Monoclinic MgPb3S4 from first principles

The starting structure is that of PbS (Fm-3m), with 1/4 of the Pb replaced by Mg in one ordered arrangement.

How was it computed?
HSE06: hybrid DFT (VASP), gave the structure
r2SCAN: meta-GGA DFT (VASP), relaxed for itself
PET-OMat-S: machine-learned potential, relaxed for itself

Computing times, on virtual CPUs of a shared Intel Xeon server
Method | k-points | One run
HSE06 (VASP) | 4×4×2 | 9.1 min on 16 CPUs
r2SCAN (VASP) | 7×7×4 | 5.1 min on 4 CPUs
rSCAN (VASP) | 7×7×4 | 7.5 min on 1 CPU
TPSSh (VASP) | 4×4×2 | 4.1 min on 16 CPUs
PET-OMat-S | n/a | under 1 s on 1 CPU
One run is the wall time to compute the 8-atom cell from scratch, at fixed geometry with those k-points, plus any analysis of its bands, orbitals and charges, which differs between methods. Semilocal runs correct the energies, forces and stresses of HSE06 (VASP) for a coarse k-mesh, and a single run's time leaves them out.

Spin-orbit coupling is left out of the properties listed below, though the crystal holds Pb. The formation energy's elemental references include the S8 molecule. The HSE06 k-mesh is coarse, which can put its gap about 0.05 eV off.

Where are the atoms?
The crystal is monoclinic (C2/m). Its primitive cell in POSCAR format:
MgPb3S4
1.0
-2.0385 -6.7854 -0.0077
2.0385 -6.7854 -0.0077
0 1.3579 7.0631
Mg S Pb
1 4 3
Direct
0 0 0
0.1159 0.1159 0.3393
0.6114 0.6114 0.895
0.3886 0.3886 0.105
0.8841 0.8841 0.6607
0.5 0.5 0.5
0.2549 0.2549 0.7614
0.7451 0.7451 0.2386

What does the calculation predict?
Method | Band gap (eV) | Formation energy (eV/atom) | Volume per atom (Å³) | Bulk modulus (GPa)
HSE06 | 1.27 | −0.760 | 24.42 | n/a
r2SCAN | 1.02 | −0.882 | 24.49 | n/a
PET-OMat-S | n/a | −0.727 | 24.85 | 49

In HSE06 the gap is indirect; the valence edge is mainly S p and Pb s; the conduction edge is mainly Pb p. AK13 in the program VASP disagrees on the band gap, giving 2.00 eV. PBEsol in the program VASP disagrees on the band gap, giving 0.55 eV.

What is known of its stability?
At 0 K, PET-OMat-S finds no imaginary vibration in a supercell of 64 atoms.